Crystal record: Ba2HgTe2F2 (P-4m2)

Ba2HgTe2F2 was built from Ba2ZnTe2F2 (P-4m2) by replacing Zn by Hg.

HSE06: hybrid DFT (our DFT code), gave the structure
r2SCAN: meta-GGA DFT (our DFT code), relaxed for itself
SevenNet-0: machine-learned potential, relaxed for itself
LAK: meta-GGA DFT (VASP), at the HSE06 geometry

Computing times, on virtual CPUs of a shared AMD EPYC server
Method | k-points | One run
HSE06 (our DFT code) | 6×6×3 | 81 s on 2 CPUs
r2SCAN (our DFT code) | 6×6×3 | 61 s on 1 CPU
LAK (VASP) | 6×6×3 | not given
HLE17 (VASP) | 6×6×3 | not given
PBE0 (our DFT code) | 4×4×2 | 79 s on 1 CPU
SevenNet-0 | n/a | under 1 s on 1 CPU
One run is the wall time to compute the 7-atom cell from scratch, at fixed geometry with those k-points, plus any analysis of its bands, orbitals and charges, which differs between methods. Semilocal runs correct the energies, forces and stresses of PBE0 (our DFT code) for a coarse k-mesh, and a single run's time leaves them out.

Spin-orbit coupling is left out of the properties listed below, though the crystal holds Hg and Te.

data_Ba2HgTe2F2
_symmetry_space_group_name_H-M 'P-4m2'
_symmetry_Int_Tables_number 115
_cell_length_a 4.518
_cell_length_b 4.518
_cell_length_c 9.781
_cell_angle_alpha 90
_cell_angle_beta 90
_cell_angle_gamma 90
loop_
_atom_site_label
_atom_site_fract_x
_atom_site_fract_y
_atom_site_fract_z
F1 0.5 0.5 0.5
F2 0 0 0.5
Hg1 0 0 0
Te1 0.5 0 0.1787
Ba1 0 0.5 0.3533

Ba has 4 F at 2.68 Å; Hg has 4 Te at 2.86 Å.

At 0 K, HSE06 finds no imaginary vibration at the zone centre.

Property | Method and value
Band gap (eV) | HSE06 gives 1.88, r2SCAN gives 1.46, LAK gives 1.58
Formation energy (eV/atom) | HSE06 gives −2.391, r2SCAN gives −2.468, SevenNet-0 gives −2.240
Volume per atom (Å³) | HSE06 gives 28.52, r2SCAN gives 28.45, SevenNet-0 gives 29.52
Bulk modulus (GPa) | SevenNet-0 gives 32
Harmonic-mean electron mass (m_e) | r2SCAN gives 0.279
Harmonic-mean hole mass (m_e) | r2SCAN gives 0.61
Shear modulus (GPa) | SevenNet-0 gives 12

In HSE06 the gap is direct. PBE0 typically makes a semiconductor's gap 0.5 eV too wide. The hybrid PBE0 in our DFT code disagrees on the band gap, giving 2.56 eV. HLE17 in the program VASP disagrees on the harmonic-mean hole mass, giving 0.82 m_e.